Relaxed structures: Hg2ClI

A uniaxial stress strained Hg2ClI along [110]. Positive strain is tensile. The atoms and the rest of the lattice relaxed, so that the only stress is the imposed one.

Hg2ClI (I4mm), relaxed in rev-vdW-DF2 (VASP):
{"group": "I4mm", "cell": {"a": 4.737, "c": 11.394}, "sites": [["Cl", "2a", 0, 0, 0.6591], ["Hg", "2a", 0, 0, 0.1099], ["Hg", "2a", 0, 0, 0.8791], ["I", "2a", 0, 0, 0.3518]]}

Hg2ClI (I4mm), relaxed in LDA (CP2K):
{"group": "I4mm", "cell": {"a": 4.554, "c": 11.226}, "sites": [["Cl", "2a", 0, 0, 0.6579], ["Hg", "2a", 0, 0, 0.1097], ["Hg", "2a", 0, 0, 0.8789], ["I", "2a", 0, 0, 0.3535]]}

Hg2ClI (I4mm), +1% uniaxial strain along [110], relaxed in r2SCAN+D3(BJ) (VASP):
{"group": "Fmm2", "cell": {"a": 6.724, "b": 6.789, "c": 11.314}, "sites": [["Cl", "4a", 0, 0, 0.6613], ["Hg", "4a", 0, 0, 0.1092], ["Hg", "4a", 0, 0, 0.8796], ["I", "4a", 0, 0, 0.3498]]}

Hg2ClI (I4mm), +1% uniaxial strain along [110], relaxed in rev-vdW-DF2 (VASP):
{"group": "Fmm2", "cell": {"a": 6.703, "b": 6.766, "c": 11.376}, "sites": [["Cl", "4a", 0, 0, 0.6591], ["Hg", "4a", 0, 0, 0.11], ["Hg", "4a", 0, 0, 0.8789], ["I", "4a", 0, 0, 0.352]]}

Hg2ClI (I4mm), +1% uniaxial strain along [110], relaxed in LDA (CP2K):
{"group": "Fmm2", "cell": {"a": 6.441, "b": 6.505, "c": 11.204}, "sites": [["Cl", "4a", 0, 0, 0.6578], ["Hg", "4a", 0, 0, 0.1098], ["Hg", "4a", 0, 0, 0.8787], ["I", "4a", 0, 0, 0.3537]]}

Hg2ClI (I4mm), +2% uniaxial strain along [110], relaxed in r2SCAN+D3(BJ) (VASP):
{"group": "Fmm2", "cell": {"a": 6.725, "b": 6.857, "c": 11.3}, "sites": [["Cl", "4a", 0, 0, 0.6613], ["Hg", "4a", 0, 0, 0.1093], ["Hg", "4a", 0, 0, 0.8795], ["I", "4a", 0, 0, 0.3499]]}

Hg2ClI (I4mm), +2% uniaxial strain along [110], relaxed in rev-vdW-DF2 (VASP):
{"group": "Fmm2", "cell": {"a": 6.705, "b": 6.833, "c": 11.36}, "sites": [["Cl", "4a", 0, 0, 0.659], ["Hg", "4a", 0, 0, 0.1101], ["Hg", "4a", 0, 0, 0.8788], ["I", "4a", 0, 0, 0.3521]]}

Hg2ClI (I4mm), +2% uniaxial strain along [110], relaxed in LDA (CP2K):
{"group": "Fmm2", "cell": {"a": 6.442, "b": 6.569, "c": 11.185}, "sites": [["Cl", "4a", 0, 0, 0.6577], ["Hg", "4a", 0, 0, 0.1099], ["Hg", "4a", 0, 0, 0.8785], ["I", "4a", 0, 0, 0.3539]]}

Hg2ClI (I4mm), +3% uniaxial strain along [110], relaxed in r2SCAN+D3(BJ) (VASP):
{"group": "Fmm2", "cell": {"a": 6.726, "b": 6.924, "c": 11.288}, "sites": [["Cl", "4a", 0, 0, 0.6613], ["Hg", "4a", 0, 0, 0.1093], ["Hg", "4a", 0, 0, 0.8793], ["I", "4a", 0, 0, 0.35]]}

Hg2ClI (I4mm), +3% uniaxial strain along [110], relaxed in rev-vdW-DF2 (VASP):
{"group": "Fmm2", "cell": {"a": 6.707, "b": 6.9, "c": 11.346}, "sites": [["Cl", "4a", 0, 0, 0.659], ["Hg", "4a", 0, 0, 0.1101], ["Hg", "4a", 0, 0, 0.8786], ["I", "4a", 0, 0, 0.3522]]}

Hg2ClI (I4mm), +3% uniaxial strain along [110], relaxed in LDA (CP2K):
{"group": "Fmm2", "cell": {"a": 6.442, "b": 6.634, "c": 11.168}, "sites": [["Cl", "4a", 0, 0, 0.6577], ["Hg", "4a", 0, 0, 0.1099], ["Hg", "4a", 0, 0, 0.8783], ["I", "4a", 0, 0, 0.3541]]}

Hg2ClI (I4mm), +3% uniaxial strain along [110], other dimensions held, relaxed in r2SCAN+D3(BJ) (VASP):
{"group": "Fmm2", "cell": {"a": 6.722, "b": 6.924, "c": 11.33}, "sites": [["Cl", "4a", 0, 0, 0.6621], ["Hg", "4a", 0, 0, 0.1091], ["Hg", "4a", 0, 0, 0.8796], ["I", "4a", 0, 0, 0.3492]]}

Hg2ClI (I4mm), +3% uniaxial strain along [110], other dimensions held, relaxed in rev-vdW-DF2 (VASP):
{"group": "Fmm2", "cell": {"a": 6.699, "b": 6.9, "c": 11.393}, "sites": [["Cl", "4a", 0, 0, 0.6599], ["Hg", "4a", 0, 0, 0.1098], ["Hg", "4a", 0, 0, 0.879], ["I", "4a", 0, 0, 0.3513]]}

Hg2ClI (I4mm), +3% uniaxial strain along [110], other dimensions held, relaxed in LDA (CP2K):
{"group": "Fmm2", "cell": {"a": 6.44, "b": 6.634, "c": 11.226}, "sites": [["Cl", "4a", 0, 0, 0.6588], ["Hg", "4a", 0, 0, 0.1095], ["Hg", "4a", 0, 0, 0.8787], ["I", "4a", 0, 0, 0.353]]}
